Relaxed structures: Cu2AuSn

In Cu2AuSn, every Sn atom was replaced by Al, In or Bi. Each began in the structure of Cu2AuSn, and the atoms and the lattice relaxed within its symmetry.

Cu2AuAl (F-43m), held on the lattice of Cu2AuSn, relaxed in PBEsol (VASP):
{"group": "F-43m", "cell": {"a": 6.311}, "sites": [["Al", "4a", 0, 0, 0], ["Au", "4d", 0.25, 0.25, 0.75], ["Cu", "4b", 0, 0, 0.5], ["Cu", "4c", 0.25, 0.25, 0.25]]}
